Relaxed structures: InGa5As2Sb4

One point defect at a time was put into InGa5As2Sb4: Ga vacancy (site 4 of 5); As vacancy (next to 1 Ga and 3 In); Sb vacancy (site 4 of 4). The perfect cell has 36 atoms. Its lattice was held, and the atoms relaxed.

InGa5As2Sb4 (P3m1), relaxed in LDA (CP2K):
{"group": "P3m1", "cell": {"a": 4.237, "c": 20.723}, "sites": [["As", "1b", "1/3", "2/3", 0.4507], ["As", "1b", "1/3", "2/3", 0.9599], ["Ga", "1a", 0, 0, 0.9934], ["Ga", "1b", "1/3", "2/3", 0.3335], ["Ga", "1b", "1/3", "2/3", 0.8425], ["Ga", "1c", "2/3", "1/3", 0.1638], ["Ga", "1c", "2/3", "1/3", 0.673], ["In", "1a", 0, 0, 0.4945], ["Sb", "1a", 0, 0, 0.1204], ["Sb", "1a", 0, 0, 0.6293], ["Sb", "1c", "2/3", "1/3", 0.2901], ["Sb", "1c", "2/3", "1/3", 0.799]]}

A neutral Ga vacancy (site 4 of 5) in InGa5As2Sb4 (P3m1), 36-atom cell, relaxed in r2SCAN (VASP):
{"group": "P31m", "cell": {"a": 7.422, "c": 20.984}, "sites": [["As", "1a", 0, 0, 0.0385], ["As", "1a", 0, 0, 0.5673], ["As", "2b", "1/3", "2/3", 0.039], ["As", "2b", "1/3", "2/3", 0.5485], ["Ga", "1a", 0, 0, 0.1563], ["Ga", "2b", "1/3", "2/3", 0.1564], ["Ga", "2b", "1/3", "2/3", 0.6657], ["Ga", "3c", 0, 0.3342, 0.0049], ["Ga", "3c", 0, 0.6664, 0.8319], ["Ga", "3c", 0, 0.6669, 0.3286], ["In", "3c", 0, 0.316, 0.5105], ["Sb", "3c", 0, 0.3322, 0.8773], ["Sb", "3c", 0, 0.3328, 0.3733], ["Sb", "3c", 0, 0.6665, 0.2016], ["Sb", "3c", 0, 0.6981, 0.706]]}

A neutral Ga vacancy (site 4 of 5) in InGa5As2Sb4 (P3m1), 36-atom cell, relaxed in PBEsol (VASP):
{"group": "P31m", "cell": {"a": 7.4, "c": 20.898}, "sites": [["As", "1a", 0, 0, 0.0377], ["As", "1a", 0, 0, 0.5733], ["As", "2b", "1/3", "2/3", 0.0385], ["As", "2b", "1/3", "2/3", 0.5488], ["Ga", "1a", 0, 0, 0.1559], ["Ga", "2b", "1/3", "2/3", 0.1563], ["Ga", "2b", "1/3", "2/3", 0.6668], ["Ga", "3c", 0, 0.3347, 0.004], ["Ga", "3c", 0, 0.6668, 0.3293], ["Ga", "3c", 0, 0.6668, 0.8301], ["In", "3c", 0, 0.3134, 0.5121], ["Sb", "3c", 0, 0.3323, 0.3746], ["Sb", "3c", 0, 0.3325, 0.8761], ["Sb", "3c", 0, 0.6666, 0.202], ["Sb", "3c", 0, 0.7058, 0.7039]]}

A neutral Ga vacancy (site 4 of 5) in InGa5As2Sb4 (P3m1), 36-atom cell, relaxed in LDA (CP2K):
{"group": "P31m", "cell": {"a": 7.339, "c": 20.723}, "sites": [["As", "1a", 0, 0, 0.0379], ["As", "1a", 0, 0, 0.5738], ["As", "2b", "1/3", "2/3", 0.0386], ["As", "2b", "1/3", "2/3", 0.5485], ["Ga", "1a", 0, 0, 0.1565], ["Ga", "2b", "1/3", "2/3", 0.1567], ["Ga", "2b", "1/3", "2/3", 0.6666], ["Ga", "3c", 0, 0.3346, 0.0039], ["Ga", "3c", 0, 0.6668, 0.8302], ["Ga", "3c", 0, 0.6668, 0.3293], ["In", "3c", 0, 0.3129, 0.5116], ["Sb", "3c", 0, 0.3322, 0.3743], ["Sb", "3c", 0, 0.3324, 0.8761], ["Sb", "3c", 0, 0.6665, 0.2021], ["Sb", "3c", 0, 0.703, 0.7041]]}

A neutral As vacancy (next to 1 Ga and 3 In) in InGa5As2Sb4 (P3m1), 36-atom cell, relaxed in r2SCAN (VASP):
{"group": "P31m", "cell": {"a": 7.422, "c": 20.984}, "sites": [["As", "1a", 0, 0, 0.0401], ["As", "2b", "1/3", "2/3", 0.0402], ["As", "2b", "1/3", "2/3", 0.5461], ["Ga", "1a", 0, 0, 0.1587], ["Ga", "1a", 0, 0, 0.6453], ["Ga", "2b", "1/3", "2/3", 0.1582], ["Ga", "2b", "1/3", "2/3", 0.6621], ["Ga", "3c", 0, 0.3341, 0.0045], ["Ga", "3c", 0, 0.6667, 0.3322], ["Ga", "3c", 0, 0.672, 0.8308], ["In", "3c", 0, 0.2841, 0.5187], ["Sb", "3c", 0, 0.3298, 0.3785], ["Sb", "3c", 0, 0.3363, 0.8758], ["Sb", "3c", 0, 0.6656, 0.2043], ["Sb", "3c", 0, 0.674, 0.7029]]}

A neutral As vacancy (next to 1 Ga and 3 In) in InGa5As2Sb4 (P3m1), 36-atom cell, relaxed in PBEsol (VASP):
{"group": "P31m", "cell": {"a": 7.4, "c": 20.898}, "sites": [["As", "1a", 0, 0, 0.0395], ["As", "2b", "1/3", "2/3", 0.0399], ["As", "2b", "1/3", "2/3", 0.5455], ["Ga", "1a", 0, 0, 0.1585], ["Ga", "1a", 0, 0, 0.6375], ["Ga", "2b", "1/3", "2/3", 0.1583], ["Ga", "2b", "1/3", "2/3", 0.6622], ["Ga", "3c", 0, 0.3343, 0.0055], ["Ga", "3c", 0, 0.6675, 0.3325], ["Ga", "3c", 0, 0.6723, 0.8305], ["In", "3c", 0, 0.2799, 0.5192], ["Sb", "3c", 0, 0.3301, 0.3794], ["Sb", "3c", 0, 0.3365, 0.8765], ["Sb", "3c", 0, 0.6657, 0.2048], ["Sb", "3c", 0, 0.6791, 0.7029]]}

A neutral As vacancy (next to 1 Ga and 3 In) in InGa5As2Sb4 (P3m1), 36-atom cell, relaxed in LDA (CP2K):
{"group": "P31m", "cell": {"a": 7.339, "c": 20.723}, "sites": [["As", "1a", 0, 0, 0.0395], ["As", "2b", "1/3", "2/3", 0.0397], ["As", "2b", "1/3", "2/3", 0.5453], ["Ga", "1a", 0, 0, 0.1587], ["Ga", "1a", 0, 0, 0.6411], ["Ga", "2b", "1/3", "2/3", 0.1584], ["Ga", "2b", "1/3", "2/3", 0.6619], ["Ga", "3c", 0, 0.3343, 0.005], ["Ga", "3c", 0, 0.6674, 0.3326], ["Ga", "3c", 0, 0.6725, 0.8305], ["In", "3c", 0, 0.2784, 0.5193], ["Sb", "3c", 0, 0.33, 0.3794], ["Sb", "3c", 0, 0.3366, 0.876], ["Sb", "3c", 0, 0.6656, 0.2047], ["Sb", "3c", 0, 0.6764, 0.7027]]}

A neutral Sb vacancy (site 4 of 4) in InGa5As2Sb4 (P3m1), 36-atom cell, relaxed in r2SCAN (VASP):
{"group": "P31m", "cell": {"a": 7.422, "c": 20.984}, "sites": [["As", "3c", 0, 0.6645, 0.0364], ["As", "3c", 0, 0.665, 0.5505], ["Ga", "1a", 0, 0, 0.019], ["Ga", "2b", "1/3", "2/3", 0.9984], ["Ga", "3c", 0, 0.2676, 0.8441], ["Ga", "3c", 0, 0.3332, 0.3258], ["Ga", "3c", 0, 0.6673, 0.6681], ["Ga", "3c", 0, 0.6677, 0.1545], ["In", "1a", 0, 0, 0.5074], ["In", "2b", "1/3", "2/3", 0.506], ["Sb", "1a", 0, 0, 0.3706], ["Sb", "2b", "1/3", "2/3", 0.3701], ["Sb", "2b", "1/3", "2/3", 0.8727], ["Sb", "3c", 0, 0.3301, 0.7147], ["Sb", "3c", 0, 0.3338, 0.1989]]}

A neutral Sb vacancy (site 4 of 4) in InGa5As2Sb4 (P3m1), 36-atom cell, relaxed in PBEsol (VASP):
{"group": "P31m", "cell": {"a": 7.4, "c": 20.898}, "sites": [["As", "3c", 0, 0.6643, 0.0348], ["As", "3c", 0, 0.6649, 0.5512], ["Ga", "1a", 0, 0, 0.014], ["Ga", "2b", "1/3", "2/3", 0.9971], ["Ga", "3c", 0, 0.2595, 0.8467], ["Ga", "3c", 0, 0.3334, 0.3255], ["Ga", "3c", 0, 0.6684, 0.6693], ["Ga", "3c", 0, 0.6691, 0.1532], ["In", "1a", 0, 0, 0.5077], ["In", "2b", "1/3", "2/3", 0.5065], ["Sb", "1a", 0, 0, 0.3707], ["Sb", "2b", "1/3", "2/3", 0.3704], ["Sb", "2b", "1/3", "2/3", 0.8711], ["Sb", "3c", 0, 0.3306, 0.7169], ["Sb", "3c", 0, 0.3346, 0.1984]]}

A neutral Sb vacancy (site 4 of 4) in InGa5As2Sb4 (P3m1), 36-atom cell, relaxed in LDA (CP2K):
{"group": "P31m", "cell": {"a": 7.339, "c": 20.723}, "sites": [["As", "3c", 0, 0.6643, 0.035], ["As", "3c", 0, 0.6649, 0.5511], ["Ga", "1a", 0, 0, 0.0128], ["Ga", "2b", "1/3", "2/3", 0.9976], ["Ga", "3c", 0, 0.2618, 0.8465], ["Ga", "3c", 0, 0.3335, 0.3255], ["Ga", "3c", 0, 0.668, 0.6695], ["Ga", "3c", 0, 0.6692, 0.1536], ["In", "1a", 0, 0, 0.5073], ["In", "2b", "1/3", "2/3", 0.506], ["Sb", "1a", 0, 0, 0.3705], ["Sb", "2b", "1/3", "2/3", 0.3701], ["Sb", "2b", "1/3", "2/3", 0.8718], ["Sb", "3c", 0, 0.3303, 0.7167], ["Sb", "3c", 0, 0.3346, 0.1984]]}
